Relaxed structures: Y2CoIr2Rh

In Y2CoIr2Rh, every Rh atom was replaced by Ni, Pd or Au. Each began in the structure of Y2CoIr2Rh, and the atoms and the lattice relaxed within its symmetry.

Y2CoIr2Rh (C2/m), relaxed in r2SCAN:
{"group": "C2/m", "cell": {"a": 8.789, "b": 5.334, "c": 5.163, "beta": 122.74}, "sites": [["Co", "2c", 0, 0, 0.5], ["Ir", "4f", 0.25, 0.25, 0.5], ["Rh", "2a", 0, 0, 0], ["Y", "4i", 0.1259, 0.5, 0.8717]]}

Y2CoIr2Rh (C2/m), relaxed in HISS:
{"group": "C2/m", "cell": {"a": 8.638, "b": 5.315, "c": 5.206, "beta": 122.28}, "sites": [["Co", "2c", 0, 0, 0.5], ["Ir", "4f", 0.25, 0.25, 0.5], ["Rh", "2a", 0, 0, 0], ["Y", "4i", 0.1239, 0.5, 0.8672]]}

Y2CoIr2Ni (C2/m), relaxed in PBEsol:
{"group": "C2/m", "cell": {"a": 8.773, "b": 5.313, "c": 5.022, "beta": 124.87}, "sites": [["Co", "2c", 0, 0, 0.5], ["Ir", "4f", 0.25, 0.25, 0.5], ["Ni", "2a", 0, 0, 0], ["Y", "4i", 0.128, 0.5, 0.8771]]}

Y2CoIr2Ni (C2/m), relaxed in HSE06:
{"group": "C2/m", "cell": {"a": 8.771, "b": 5.349, "c": 5.022, "beta": 124.5}, "sites": [["Co", "2c", 0, 0, 0.5], ["Ir", "4e", 0.25, 0.25, 0], ["Ni", "2a", 0, 0, 0], ["Y", "4i", 0.1288, 0.5, 0.3793]]}

Y2CoIr2Ni (C2/m), relaxed in HISS:
{"group": "C2/m", "cell": {"a": 8.644, "b": 5.422, "c": 5.085, "beta": 124.71}, "sites": [["Co", "2c", 0, 0, 0.5], ["Ir", "4f", 0.25, 0.25, 0.5], ["Ni", "2a", 0, 0, 0], ["Y", "4i", 0.127, 0.5, 0.8748]]}

Y2CoIr2Pd (C2/m), spin-polarized, not the ground state, relaxed in PBEsol:
{"group": "C2/m", "cell": {"a": 8.726, "b": 5.338, "c": 5.168, "beta": 122.5}, "sites": [["Co", "2c", 0, 0, 0.5], ["Ir", "4f", 0.25, 0.25, 0.5], ["Pd", "2a", 0, 0, 0], ["Y", "4i", 0.1236, 0.5, 0.8667]]}

Y2CoIr2Pd (C2/m), spin-polarized, not the ground state, relaxed in HSE06:
{"group": "C2/m", "cell": {"a": 8.645, "b": 5.437, "c": 5.299, "beta": 121.54}, "sites": [["Co", "2c", 0, 0, 0.5], ["Ir", "4f", 0.25, 0.25, 0.5], ["Pd", "2a", 0, 0, 0], ["Y", "4i", 0.1205, 0.5, 0.8584]]}

Y2CoIr2Pd (C2/m), spin-polarized, not the ground state, relaxed in HISS:
{"group": "C2/m", "cell": {"a": 8.632, "b": 5.422, "c": 5.312, "beta": 121.28}, "sites": [["Co", "2c", 0, 0, 0.5], ["Ir", "4f", 0.25, 0.25, 0.5], ["Pd", "2a", 0, 0, 0], ["Y", "4i", 0.1196, 0.5, 0.8562]]}

Y2CoIr2Au (C2/m), spin-polarized, relaxed in PBEsol:
{"group": "C2/m", "cell": {"a": 8.808, "b": 5.412, "c": 5.18, "beta": 122.44}, "sites": [["Au", "2a", 0, 0, 0], ["Co", "2c", 0, 0, 0.5], ["Ir", "4f", 0.25, 0.25, 0.5], ["Y", "4i", 0.122, 0.5, 0.8651]]}

Y2CoIr2Au (C2/m), spin-polarized, relaxed in HSE06:
{"group": "C2/m", "cell": {"a": 8.745, "b": 5.554, "c": 5.266, "beta": 121.96}, "sites": [["Au", "2a", 0, 0, 0], ["Co", "2c", 0, 0, 0.5], ["Ir", "4f", 0.25, 0.25, 0.5], ["Y", "4i", 0.1189, 0.5, 0.8597]]}

Y2CoIr2Au (C2/m), spin-polarized, relaxed in HISS:
{"group": "C2/m", "cell": {"a": 8.729, "b": 5.558, "c": 5.249, "beta": 121.82}, "sites": [["Au", "2a", 0, 0, 0], ["Co", "2c", 0, 0, 0.5], ["Ir", "4f", 0.25, 0.25, 0.5], ["Y", "4i", 0.119, 0.5, 0.86]]}
